Crystal record: Pd10ZnCuBi2 (I4/mmm)

This crystal was modelled from Pd5ZnBi (P4/mmm) by replacing 50% of the Zn by Cu in an ordered pattern.

We optimised the atoms and lattice with plane-wave r2SCAN in VASP, keeping the symmetry. For comparison we relaxed it with PBEsol (VASP) and the machine-learned potential PET-OMat-S.

Computing times, on virtual CPUs of a shared Intel Xeon server
Method | k-points | One run
r2SCAN (VASP) | 6×6×6 | not given
r2SCAN (GPAW) | 6×6×6 | 15 min on 8 CPUs
PBEsol (VASP) | 6×6×6 | not given
MS1 (VASP) | 6×6×6 | not given
PET-OMat-S | n/a | under 1 s on 1 CPU
One run is the wall time to compute the 14-atom cell from scratch, at fixed geometry with those k-points, plus any analysis of its bands, orbitals and charges, which differs between methods.

The density of states is a broadened average over interpolated bands, and can be 20% or more from the value at the Fermi level itself.

The crystal is tetragonal (I4/mmm). Its primitive cell in POSCAR format:
Pd10ZnCuBi2
1.0
3.9225 -3.9225 0
3.9225 3.9225 0
-3.9225 0 7.7439
Cu Zn Pd Bi
1 1 10 2
Direct
0 0.5 0
0.5 0 0
0 0 0
0.5 0.5 0
0.3723 0.8723 0.2458
0.8735 0.3735 0.2458
0.6277 0.1277 0.7542
0.1265 0.6265 0.7542
0.8735 0.8723 0.2458
0.3723 0.3735 0.2458
0.1265 0.1277 0.7542
0.6277 0.6265 0.7542
0.25 0.25 0.5
0.75 0.75 0.5

Formation energy (eV/atom): r2SCAN gives −0.209, PBEsol gives −0.192, PET-OMat-S gives −0.205
Volume per atom (Å³): r2SCAN gives 17.02, PBEsol gives 16.58, PET-OMat-S gives 17.43
Bulk modulus (GPa): PET-OMat-S gives 125
Density of states within 0.4 eV of E_F (states/eV per atom): r2SCAN gives 0.63, PBEsol gives 0.67

It has no band gap in r2SCAN, and the states at the Fermi level are mainly Pd d.

At 0 K, PET-OMat-S finds no imaginary vibration in a supercell of 56 atoms. Its r2SCAN energy of mixing from Pd5ZnBi and Pd5CuBi in the P4/mmm structure is +3 meV/atom.